Relaxed structures: Sr2Rh4CuSb3

One point defect at a time was put into Sr2Rh4CuSb3: Sr vacancy; Kr interstitial. The perfect cell has 30 atoms. Its lattice was held, and the atoms relaxed.

A neutral Sr vacancy in Sr2Rh4CuSb3 (P-4m2), 30-atom cell, relaxed in r2SCAN:
29
Lattice="-4.4108 4.4108 0 -4.4108 -8.8215 0 0 0 10.7524" pbc="T T T"
Rh -4.418 -4.381 0.006
Rh -6.585 -2.214 0.009
Rh -2.205 -2.205 0.013
Rh -4.411 0 0.006
Rh -2.236 2.214 0.009
Rh -4.403 4.381 0.006
Sb -6.616 -4.411 1.452
Sb -2.232 -4.44 1.453
Sb -2.178 0.029 1.453
Sr -4.415 -2.209 2.821
Sr -4.407 2.209 2.821
Rh -6.616 -4.411 4.033
Rh -6.591 -0.009 4.044
Rh -2.23 0.009 4.044
Sb -4.414 -8.707 5.309
Sb -4.407 -4.525 5.309
Cu -6.554 -6.601 5.35
Cu -6.678 -2.22 5.35
Cu -2.205 -2.205 5.36
Sb -4.411 0 5.408
Rh -4.447 -2.278 6.671
Rh -4.375 2.278 6.671
Rh -4.411 -6.616 6.814
Sr -6.616 -4.411 7.936
Sr -2.211 -4.412 7.937
Sr -2.199 0.001 7.937
Sb -4.397 -2.195 9.295
Sb -4.424 2.195 9.295
Sb -4.411 -6.616 9.397

A neutral Sr vacancy in Sr2Rh4CuSb3 (P-4m2), 30-atom cell, relaxed in PBEsol (doubtful: it relaxed to a cell whose proportions differ from the given one's by over 8%):
29
Lattice="-4.3303 4.3303 0 -4.3311 -8.6614 0 0 0 10.8757" pbc="T T T"
Rh -4.339 -4.298 0.003
Rh -6.459 -2.174 0.002
Rh -2.165 -2.165 0.018
Rh -4.331 0 0.009
Rh -2.202 2.173 0.002
Rh -4.322 4.298 0.003
Sb -2.195 -4.363 1.479
Sb -6.496 -4.331 1.476
Sb -2.136 0.032 1.479
Sr -4.332 -2.169 2.873
Sr -4.329 2.169 2.873
Rh -6.496 -4.331 4.048
Rh -6.466 -0.014 4.063
Rh -2.196 0.014 4.063
Sb -4.335 -8.536 5.367
Cu -6.443 -6.479 5.421
Sb -4.327 -4.457 5.367
Cu -6.549 -2.183 5.421
Cu -2.165 -2.165 5.418
Sb -4.331 0 5.479
Rh -4.359 -2.249 6.776
Rh -4.303 2.249 6.776
Rh -4.331 -6.496 6.928
Sr -6.496 -4.331 8.015
Sr -2.169 -4.337 8.009
Sr -2.162 0.006 8.009
Sb -4.307 -2.151 9.391
Sb -4.354 2.15 9.391
Sb -4.331 -6.496 9.5

A neutral Kr interstitial in Sr2Rh4CuSb3 (P-4m2), 30-atom cell, relaxed in r2SCAN:
31
Lattice="-4.4108 4.4108 0 -4.4108 -8.8215 0 0 0 10.7524" pbc="T T T"
Sb -2.232 -4.425 1.237
Sb -6.605 -4.371 1.322
Sb -2.235 0.017 1.303
Sr -4.176 -6.569 2.528
Sr -4.715 2.169 2.486
Sr -4.411 -2.183 2.604
Rh -6.588 0.045 3.812
Kr -6.676 -6.475 3.875
Rh -2.208 -0.263 3.937
Rh -6.665 -3.964 3.998
Sb -4.35 -4.323 5.251
Cu -2.307 -2.319 5.278
Cu -6.501 -1.952 5.315
Sb -4.423 -0.009 5.309
Sb -0.08 0.043 5.398
Cu -2.195 1.745 6.302
Rh -4.216 -6.527 6.611
Rh -4.413 -2.191 6.701
Rh -4.595 2.198 6.654
Sr -6.603 -4.383 7.837
Sr -2.205 -4.394 7.943
Sr -2.243 -0.217 8.098
Sb -4.488 -6.64 9.157
Sb -4.461 -2.247 9.246
Sb -4.323 2.2 9.21
Rh -4.437 -4.44 10.615
Rh -6.686 -2.223 10.579
Rh -2.191 -2.199 10.598
Rh -4.429 -0.019 10.616
Rh -0.003 0.002 10.64
Rh -6.604 -6.59 10.706

A neutral Kr interstitial in Sr2Rh4CuSb3 (P-4m2), 30-atom cell, relaxed in PBEsol (doubtful: it relaxed to a cell whose proportions differ from the given one's by over 8%):
31
Lattice="-4.3303 4.3303 0 -4.3311 -8.6614 0 0 0 10.8757" pbc="T T T"
Sb -2.191 -4.349 1.263
Sb -2.191 0.02 1.329
Sb -6.491 -4.293 1.368
Sr -4.13 -6.442 2.545
Sr -4.613 2.125 2.497
Sr -4.321 -2.146 2.64
Rh -6.458 0.02 3.829
Kr -6.567 -6.348 3.945
Rh -2.165 -0.246 3.944
Rh -6.554 -3.874 4.009
Sb -4.27 -4.243 5.298
Cu -2.251 -2.282 5.315
Cu -6.377 -1.917 5.403
Sb -4.334 -0.011 5.374
Sb -0.084 0.047 5.462
Cu -2.172 1.68 6.339
Rh -4.143 -6.393 6.717
Rh -4.303 -2.158 6.8
Rh -4.54 2.158 6.762
Sr -6.484 -4.31 7.906
Sr -6.489 0.012 8.033
Sr -2.201 -0.196 8.205
Sb -4.401 -6.517 9.257
Sb -4.38 -2.21 9.339
Sb -4.249 2.163 9.311
Rh -4.364 -4.361 10.743
Rh -6.56 -2.189 10.712
Rh -2.156 -2.16 10.727
Rh -4.345 -0.018 10.738
Rh -4.331 -8.656 10.765
Rh -6.486 -6.467 10.829
